Relaxed structures: BaHgSe2

The amount of Cd in BaHgSe2 was varied, by putting it in place of one Hg atom (3-fold site) in cells of 64, 32 and 16 atoms. In each cell the atoms and the lattice relaxed.

BaHgSe2 (Pmc21), relaxed in HSE06:
{"group": "Pmc2_1", "cell": {"a": 4.401, "b": 15.062, "c": 7.69}, "sites": [["Ba", "2a", 0, 0.1009, 0.9989], ["Ba", "2a", 0, 0.3902, 0.324], ["Hg", "2b", 0.5, 0.1421, 0.5057], ["Hg", "2b", 0.5, 0.3522, 0.8394], ["Se", "2a", 0, 0.2231, 0.6165], ["Se", "2b", 0.5, 0.0173, 0.276], ["Se", "2b", 0.5, 0.2619, 0.1073], ["Se", "2b", 0.5, 0.4696, 0.6147]]}

BaHgSe2 (Pmc21), relaxed in r2SCAN+D3(BJ)-ATM:
{"group": "Pmc2_1", "cell": {"a": 4.381, "b": 14.95, "c": 7.63}, "sites": [["Ba", "2a", 0, 0.1012, 0.9994], ["Ba", "2a", 0, 0.3913, 0.3206], ["Hg", "2b", 0.5, 0.1431, 0.5059], ["Hg", "2b", 0.5, 0.3518, 0.8393], ["Se", "2a", 0, 0.2257, 0.6199], ["Se", "2b", 0.5, 0.0166, 0.2752], ["Se", "2b", 0.5, 0.2607, 0.1102], ["Se", "2b", 0.5, 0.47, 0.6118]]}

Cd substituting for Hg (3-fold site) in BaHgSe2 (Pmc21), 6.25% Cd, relaxed in HSE06:
64
Lattice="8.806 -0.0051 7.6882 -8.806 -0.0051 7.6882 0 -15.0503 0.0099" pbc="T T T"
Ba -0.006 -13.536 0.018
Ba -0.002 -5.876 1.36
Se 0.002 -11.701 2.964
Se -2.201 -7.993 2.961
Se 2.202 -7.984 2.969
Se -2.201 -3.943 3.027
Se 2.199 -3.943 3.025
Hg -2.201 -12.917 3.807
Hg 2.208 -12.921 3.803
Ba -4.402 -1.518 3.857
Ba -0.001 -1.518 3.857
Ba 4.401 -1.528 3.869
Hg -2.201 -5.303 5.086
Hg 2.205 -5.307 5.082
Ba -4.403 -9.182 5.203
Ba 0 -9.182 5.203
Ba 4.404 -9.187 5.197
Se -2.201 -14.794 5.588
Se 2.201 -14.797 5.581
Se -6.603 -7.069 6.813
Se -2.201 -7.071 6.812
Se 2.2 -7.069 6.813
Se 6.604 -7.069 6.808
Se 4.405 -3.364 6.8
Se -4.399 -3.338 6.819
Se -0.004 -3.338 6.819
Se -6.609 -11.113 6.867
Se -2.201 -11.113 6.87
Se 2.206 -11.113 6.867
Se 6.604 -11.122 6.855
Hg -6.62 -2.134 7.646
Hg -2.201 -2.112 7.632
Hg 2.217 -2.134 7.646
Hg 6.604 -2.111 7.617
Ba -4.413 -13.525 7.703
Ba 0.01 -13.525 7.703
Ba 4.409 -13.541 7.706
Hg -6.601 -9.758 8.931
Hg -2.201 -9.758 8.935
Hg 2.198 -9.758 8.931
Hg 6.604 -9.76 8.915
Ba -4.403 -5.878 9.047
Ba 0 -5.878 9.047
Ba 4.405 -5.881 9.048
Se -6.602 -0.261 9.42
Se 2.199 -0.261 9.42
Se 6.604 -0.264 9.424
Se -2.201 -0.224 9.438
Se -4.392 -11.714 10.653
Se -0.011 -11.714 10.653
Se 4.401 -11.706 10.652
Se -2.201 -7.985 10.657
Se 2.201 -7.989 10.657
Se -2.201 -3.945 10.707
Se 2.204 -3.948 10.713
Cd -2.201 -13.025 11.376
Hg 2.195 -12.926 11.491
Ba 0.002 -1.533 11.557
Hg -2.201 -5.306 12.769
Hg 2.198 -5.312 12.77
Ba -0.001 -9.192 12.885
Se -2.201 -14.801 13.265
Se 2.202 -14.802 13.269
Se -0.002 -3.369 14.488

Cd substituting for Hg (3-fold site) in BaHgSe2 (Pmc21), 6.25% Cd, relaxed in PBEsol:
64
Lattice="8.7147 -0.0042 7.5315 -8.7147 -0.0042 7.5315 0 -14.7401 0.0083" pbc="T T T"
Ba -0.005 -13.251 0.02
Ba -0.002 -5.777 1.375
Se 0.004 -11.387 2.85
Se -2.179 -7.802 2.949
Se -2.179 -3.823 2.921
Se 2.176 -3.822 2.917
Se 2.179 -7.792 2.955
Hg -2.179 -12.632 3.694
Hg 2.184 -12.64 3.695
Ba -4.357 -1.495 3.782
Ba -0.001 -1.495 3.782
Ba 4.356 -1.502 3.79
Hg -2.179 -5.175 4.995
Hg 2.182 -5.176 4.99
Ba -4.358 -8.969 5.14
Ba 0.001 -8.969 5.14
Ba 4.358 -8.97 5.133
Se -2.179 -14.496 5.492
Se 2.179 -14.503 5.489
Se 4.362 -3.364 6.611
Se -4.355 -3.345 6.624
Se -0.002 -3.345 6.624
Se -6.541 -10.922 6.681
Se -2.179 -10.922 6.686
Se 2.184 -10.922 6.681
Se 6.536 -10.931 6.67
Se -2.179 -6.954 6.72
Se -6.536 -6.949 6.72
Se 2.178 -6.949 6.72
Se 6.536 -6.95 6.716
Hg -2.179 -2.085 7.439
Hg 6.536 -2.082 7.434
Ba -4.366 -13.24 7.549
Ba 0.008 -13.24 7.549
Hg -6.549 -2.107 7.457
Hg 2.192 -2.107 7.457
Ba 4.362 -13.255 7.552
Hg 6.536 -9.575 8.743
Hg -6.535 -9.573 8.758
Hg -2.179 -9.58 8.769
Hg 2.178 -9.573 8.758
Ba -4.357 -5.78 8.904
Ba 0 -5.78 8.904
Ba 4.359 -5.781 8.906
Se -6.534 -0.247 9.249
Se 2.176 -0.247 9.249
Se -2.179 -0.219 9.263
Se 6.536 -0.247 9.255
Se -4.341 -11.402 10.39
Se -0.016 -11.402 10.39
Se 4.353 -11.391 10.381
Se -2.179 -3.825 10.441
Se 2.181 -3.826 10.448
Se -2.179 -7.791 10.487
Se 2.179 -7.796 10.486
Cd -2.179 -12.72 11.127
Hg 2.174 -12.644 11.226
Ba 0.001 -1.507 11.322
Hg -2.179 -5.174 12.521
Hg 2.176 -5.181 12.521
Ba -0.001 -8.974 12.665
Se -2.179 -14.494 13.006
Se 2.179 -14.507 13.02
Se -0.004 -3.368 14.143

Cd substituting for Hg (3-fold site) in BaHgSe2 (Pmc21), 6.25% Cd, relaxed in r2SCAN:
64
Lattice="8.8194 -0.0054 7.6764 -8.8194 -0.0054 7.6764 0 -15.025 0.0106" pbc="T T T"
Ba -0.002 -5.876 1.375
Se 0.003 -11.659 2.944
Se -2.205 -7.98 2.97
Se 2.206 -7.971 2.978
Se -2.205 -3.927 3.013
Se 2.202 -3.927 3.012
Hg -2.205 -12.88 3.805
Hg 2.212 -12.886 3.8
Ba -4.409 -1.515 3.847
Ba -0.001 -1.515 3.847
Ba 4.408 -1.525 3.857
Hg -2.205 -5.292 5.077
Hg 2.206 -5.297 5.073
Ba -4.41 -9.157 5.212
Ba 0 -9.157 5.212
Ba 4.411 -9.162 5.205
Se -2.205 -14.774 5.579
Se 2.204 -14.778 5.573
Se -6.619 -11.104 6.847
Se 2.21 -11.104 6.847
Se 6.615 -11.113 6.835
Se -6.613 -7.057 6.816
Se -2.205 -7.059 6.815
Se 2.203 -7.057 6.816
Se 6.615 -7.057 6.81
Se -4.407 -3.355 6.794
Se -0.003 -3.355 6.794
Se 4.413 -3.383 6.774
Se -2.205 -11.104 6.85
Hg -6.634 -2.145 7.636
Hg -2.205 -2.122 7.623
Hg 2.224 -2.145 7.636
Hg 6.615 -2.124 7.613
Ba -4.42 -13.502 7.686
Ba 0.01 -13.502 7.686
Ba 4.415 -13.519 7.689
Ba 8.814 -13.519 7.689
Hg -6.612 -9.743 8.915
Hg -2.205 -9.743 8.92
Hg 2.202 -9.743 8.915
Hg 6.615 -9.745 8.9
Ba -4.41 -5.877 9.05
Ba 0 -5.877 9.05
Ba 4.412 -5.881 9.051
Se -6.612 -0.256 9.405
Se 2.202 -0.256 9.405
Se 6.615 -0.258 9.409
Se -2.205 -0.215 9.424
Se -4.392 -11.676 10.626
Se -0.017 -11.676 10.626
Se 4.407 -11.664 10.621
Se -2.205 -7.971 10.654
Se 2.204 -7.977 10.654
Se -2.205 -3.929 10.68
Se 2.208 -3.932 10.688
Cd -2.205 -12.994 11.355
Hg 2.198 -12.891 11.477
Ba 0.001 -1.53 11.533
Hg -2.205 -5.295 12.748
Hg 2.203 -5.302 12.75
Ba -0.001 -9.167 12.882
Se -2.205 -14.776 13.24
Se 2.205 -14.784 13.25
Se -0.004 -3.388 14.45

Cd substituting for Hg (3-fold site) in BaHgSe2 (Pmc21), 6.25% Cd, relaxed in r2SCAN+D3(BJ)-ATM:
64
Lattice="8.7659 -0.0052 7.6297 -8.7659 -0.0052 7.6297 0 -14.9376 0.0102" pbc="T T T"
Ba -0.005 -13.431 0.013
Ba -0.002 -5.848 1.376
Se 0.003 -11.574 2.914
Se -2.191 -7.93 2.96
Se 2.192 -7.919 2.969
Se -2.191 -3.896 2.982
Se 2.188 -3.896 2.98
Hg -2.191 -12.802 3.779
Hg 2.198 -12.808 3.776
Ba -4.382 -1.511 3.823
Ba -0.001 -1.511 3.823
Ba 4.382 -1.52 3.833
Hg -2.191 -5.254 5.049
Hg 2.193 -5.259 5.046
Ba -4.383 -9.097 5.189
Ba 0 -9.097 5.189
Ba 4.384 -9.1 5.183
Se -2.191 -14.693 5.55
Se 2.191 -14.697 5.544
Se -4.38 -3.353 6.74
Se -0.003 -3.353 6.74
Se 4.387 -3.38 6.722
Se 6.574 -11.057 6.778
Se -6.579 -11.047 6.793
Se -2.191 -11.046 6.796
Se 2.196 -11.047 6.793
Se -6.573 -7.022 6.783
Se -2.191 -7.024 6.782
Se 2.19 -7.022 6.783
Se 6.574 -7.021 6.777
Ba -4.393 -13.42 7.64
Ba 0.01 -13.42 7.64
Ba 4.388 -13.436 7.643
Hg -6.593 -2.135 7.588
Hg -2.191 -2.113 7.575
Hg 2.21 -2.135 7.588
Hg 6.574 -2.113 7.564
Hg 6.574 -9.695 8.846
Hg -6.571 -9.692 8.865
Hg -2.191 -9.693 8.87
Hg 2.188 -9.692 8.865
Ba 4.385 -5.853 9.006
Ba -4.383 -5.85 9.003
Ba 0 -5.85 9.003
Se 6.574 -0.251 9.357
Se -6.571 -0.25 9.353
Se -2.191 -0.211 9.371
Se 2.188 -0.25 9.353
Se 4.38 -11.579 10.544
Se -4.367 -11.59 10.551
Se -0.016 -11.59 10.551
Se -2.191 -7.918 10.598
Se 2.191 -7.924 10.598
Se -2.191 -3.898 10.601
Se 2.195 -3.901 10.61
Cd -2.191 -12.909 11.288
Hg 2.185 -12.813 11.405
Ba 0.001 -1.525 11.463
Hg -2.191 -5.258 12.672
Hg 2.19 -5.264 12.675
Ba -0.001 -9.105 12.813
Se -2.191 -14.693 13.164
Se 2.192 -14.702 13.174
Se -0.004 -3.385 14.352

Cd substituting for Hg (3-fold site) in BaHgSe2 (Pmc21), 12.5% Cd, relaxed in HSE06:
32
Lattice="4.4062 -0.0099 7.6857 -4.4062 -0.0099 7.6857 0 -15.0371 0.0195" pbc="T T T"
Ba -0.001 -5.87 1.366
Se 0.007 -11.705 2.978
Ba -0.003 -1.526 3.871
Hg -2.203 -5.306 5.09
Hg 2.203 -5.299 5.081
Ba -0.002 -9.182 5.201
Se -2.203 -14.789 5.602
Se 2.203 -14.787 5.585
Se -2.203 -7.071 6.818
Se 2.203 -7.059 6.813
Se -0.003 -3.342 6.822
Se -2.203 -11.112 6.878
Se 2.203 -11.11 6.85
Hg -2.203 -2.111 7.623
Hg 2.203 -2.098 7.621
Ba 0.013 -13.522 7.709
Ba 4.393 -13.522 7.709
Hg -2.203 -9.756 8.941
Hg 2.203 -9.765 8.922
Ba 0.001 -5.88 9.051
Se 2.203 -0.259 9.434
Se -2.203 -0.231 9.438
Se 2.203 -7.997 10.65
Se -0.007 -11.715 10.664
Se -2.203 -7.985 10.665
Se 2.203 -3.954 10.718
Se -2.203 -3.945 10.71
Cd -2.203 -13.022 11.378
Hg 2.203 -12.928 11.491
Ba 0.003 -1.536 11.557
Ba 0.002 -9.192 12.887
Se 0.003 -3.352 14.508

Cd substituting for Hg (3-fold site) in BaHgSe2 (Pmc21), 12.5% Cd, relaxed in PBEsol:
32
Lattice="4.3598 -0.0084 7.5313 -4.3598 -0.0084 7.5313 0 -14.728 0.0165" pbc="T T T"
Ba -0.001 -5.774 1.379
Se 0.012 -11.394 2.869
Ba -0.002 -1.501 3.794
Hg -2.18 -5.175 4.999
Hg 2.18 -5.166 4.991
Ba -0.003 -8.967 5.14
Se -2.18 -14.494 5.508
Se 2.18 -14.481 5.483
Se 0 -3.348 6.631
Se -2.18 -10.921 6.696
Se 2.18 -10.92 6.668
Se -2.18 -6.951 6.727
Se 2.18 -6.94 6.721
Hg -2.18 -2.085 7.431
Hg 2.18 -2.073 7.437
Ba 0.012 -13.239 7.557
Ba 4.348 -13.239 7.557
Hg 2.18 -9.577 8.749
Hg -2.18 -9.576 8.776
Ba 0.001 -5.782 8.911
Se -2.18 -0.226 9.265
Se 2.18 -0.245 9.265
Se -0.012 -11.402 10.401
Se -2.18 -3.824 10.446
Se -2.18 -7.792 10.497
Se 2.18 -7.804 10.482
Se 2.18 -3.833 10.456
Cd -2.18 -12.718 11.129
Hg 2.18 -12.642 11.23
Ba 0.002 -1.51 11.325
Ba 0.003 -8.975 12.671
Se 0 -3.357 14.162

Cd substituting for Hg (3-fold site) in BaHgSe2 (Pmc21), 12.5% Cd, relaxed in r2SCAN:
32
Lattice="4.4125 -0.0107 7.6744 -4.4125 -0.0107 7.6744 0 -15.0114 0.0211" pbc="T T T"
Ba -0.001 -5.87 1.381
Se 0.012 -11.668 2.964
Ba -0.003 -1.523 3.86
Hg -2.206 -5.295 5.082
Hg 2.206 -5.286 5.074
Ba -0.002 -9.158 5.211
Se -2.206 -14.771 5.596
Se 2.206 -14.762 5.573
Se 2.206 -11.102 6.831
Se -2.206 -7.059 6.821
Se 2.206 -7.046 6.815
Se -0.003 -3.361 6.798
Se -2.206 -11.103 6.86
Hg -2.206 -2.122 7.615
Hg 2.206 -2.114 7.618
Ba 0.014 -13.5 7.693
Ba 4.399 -13.5 7.693
Hg -2.206 -9.741 8.927
Hg 2.206 -9.748 8.906
Ba 0.001 -5.881 9.055
Se 2.206 -0.254 9.419
Se -2.206 -0.223 9.424
Se -0.012 -11.678 10.638
Se 2.206 -7.985 10.648
Se -2.206 -7.971 10.663
Se -2.206 -3.929 10.684
Se 2.206 -3.938 10.693
Cd -2.206 -12.992 11.358
Hg 2.206 -12.892 11.48
Ba 0.003 -1.534 11.534
Ba 0.002 -9.168 12.885
Se 0.003 -3.372 14.472

Cd substituting for Hg (3-fold site) in BaHgSe2 (Pmc21), 12.5% Cd, relaxed in r2SCAN+D3(BJ)-ATM:
32
Lattice="4.3858 -0.0103 7.6276 -4.3858 -0.0103 7.6276 0 -14.9244 0.0201" pbc="T T T"
Ba -0.001 -5.843 1.381
Se 0.012 -11.582 2.934
Ba -0.002 -1.519 3.836
Hg 2.193 -5.248 5.045
Hg -2.193 -5.257 5.053
Ba -0.003 -9.096 5.188
Se 2.193 -14.679 5.543
Se -2.193 -14.69 5.566
Se -0.003 -3.359 6.744
Se -2.193 -11.046 6.806
Se 2.193 -11.046 6.774
Se -2.193 -7.023 6.788
Se 2.193 -7.011 6.782
Ba 0.013 -13.418 7.646
Ba 4.372 -13.418 7.646
Hg -2.193 -2.113 7.566
Hg 2.193 -2.103 7.568
Hg -2.193 -9.691 8.876
Hg 2.193 -9.7 8.853
Ba 0.001 -5.854 9.009
Se -2.193 -0.219 9.371
Se 2.193 -0.248 9.367
Se -0.012 -11.592 10.561
Se -2.193 -7.919 10.607
Se 2.193 -7.934 10.59
Se -2.193 -3.898 10.605
Se 2.193 -3.908 10.615
Cd -2.193 -12.907 11.29
Hg 2.193 -12.813 11.41
Ba 0.002 -1.529 11.463
Ba 0.003 -9.106 12.816
Se 0.003 -3.37 14.372

Cd substituting for Hg (3-fold site) in BaHgSe2 (Pmc21), 25% Cd, relaxed in HSE06:
16
Lattice="4.4125 0 0 0 -0.018 7.6802 0 -15.015 0.0353" pbc="T T T"
Ba 0 -13.482 0.035
Hg 2.206 -9.748 1.259
Ba 0 -5.865 1.378
Se 2.206 -0.216 1.773
Se 0 -11.709 3.007
Se 2.206 -7.974 2.98
Se 2.206 -3.935 3.035
Cd 2.206 -13.008 3.691
Ba 0 -1.534 3.884
Hg 2.206 -5.298 5.091
Ba 0 -9.18 5.204
Se 2.206 -14.774 5.614
Se 2.206 -7.056 6.823
Se 0 -3.325 6.847
Se 2.206 -11.104 6.864
Hg 2.206 -2.064 7.581

Cd substituting for Hg (3-fold site) in BaHgSe2 (Pmc21), 25% Cd, relaxed in PBEsol:
16
Lattice="4.363 0 0 0 -0.0157 7.5306 0 -14.7095 0.0308" pbc="T T T"
Ba 0 -13.209 0.039
Hg 2.181 -9.565 1.242
Ba 0 -5.771 1.392
Se 2.181 -0.217 1.754
Se 0 -11.4 2.902
Se 2.181 -3.818 2.927
Se 2.181 -7.785 2.967
Cd 2.181 -12.704 3.602
Ba 0 -1.508 3.808
Hg 2.181 -5.166 5.002
Ba 0 -8.962 5.147
Se 2.181 -14.468 5.511
Se 2.181 -10.916 6.686
Se 2.181 -6.937 6.732
Se 0 -3.338 6.655
Hg 2.181 -2.046 7.402

Cd substituting for Hg (3-fold site) in BaHgSe2 (Pmc21), 25% Cd, relaxed in r2SCAN:
16
Lattice="4.4179 0 0 0 -0.0199 7.6693 0 -14.9899 0.039" pbc="T T T"
Hg 2.209 -9.73 1.254
Ba 0 -5.865 1.394
Se 2.209 -0.207 1.77
Se 0 -11.678 2.999
Se 2.209 -7.961 2.99
Se 2.209 -3.919 3.022
Cd 2.209 -12.975 3.69
Ba 0 -1.53 3.874
Hg 2.209 -5.286 5.084
Ba 0 -9.156 5.214
Se 2.209 -14.751 5.605
Se 2.209 -11.096 6.846
Se 2.209 -7.044 6.825
Se 0 -3.347 6.823
Hg 2.209 -2.083 7.582
Ba 0 -13.482 7.702

Cd substituting for Hg (3-fold site) in BaHgSe2 (Pmc21), 25% Cd, relaxed in r2SCAN+D3(BJ)-ATM:
16
Lattice="4.3909 0 0 0 -0.0195 7.6227 0 -14.9027 0.0381" pbc="T T T"
Hg 2.195 -9.682 1.249
Ba 0 -5.839 1.394
Se 2.195 -0.204 1.763
Se 0 -11.589 2.969
Se 2.195 -7.91 2.98
Se 2.195 -3.888 2.989
Cd 2.195 -12.889 3.671
Ba 0 -1.526 3.848
Hg 2.195 -5.247 5.056
Ba 0 -9.092 5.193
Se 2.195 -14.668 5.574
Se 2.195 -11.04 6.79
Se 2.195 -7.008 6.792
Se 0 -3.347 6.77
Hg 2.195 -2.075 7.534
Ba 0 -13.4 7.655
